Crystal record: CaMnAsBi (I4/mmm)

This crystal was derived from BaMnSbBi (I4/mmm; itself made from BaMnSb2 by substitution) by replacing Sb by As, then replacing Ba by Ca.

We optimised the atoms and lattice with plane-wave PBE in VASP, keeping the symmetry. For comparison we relaxed it with the machine-learned potential PET-OMat-S.

Computing times, on virtual CPUs of a shared Intel Xeon (Granite Rapids) server
Method | k-points | One run
PBE (VASP) | 8×8×8 | not given
r2SCAN (our DFT code) | 8×8×8 | 3.4 min on 2 CPUs
PET-OMat-S | n/a | under 1 s on 1 CPU
One run is the wall time to compute the 8-atom cell from scratch, at fixed geometry with those k-points, plus any analysis of its bands, orbitals and charges, which differs between methods.

The formation energy's elemental references include antiferromagnetic fcc Mn. Bulk CaMnAsBi was computed with one antiparallel order, which can lower its symmetry. At its relaxed geometry under PBE, the parallel order ends about 305 meV per magnetic atom higher, and no other order was tried.

Formation energy (eV/atom): PBE gives −0.519, PET-OMat-S gives −0.439
Volume per atom (Å³): PBE gives 24.50, PET-OMat-S gives 24.58
Bulk modulus (GPa): PET-OMat-S gives 44

It has no band gap in PBE.

At 0 K, PET-OMat-S finds a vibration that is very soft or unstable.

The crystal is tetragonal, I4/mmm (No. 139), with a = 4.333 Å, c = 20.884 Å. Its sites are Mn 4d (0, 1/2, 1/4); As 4e (0, 0, 0.3155); Ca 4e (0, 0, 0.1265); Bi 4c (0, 1/2, 0).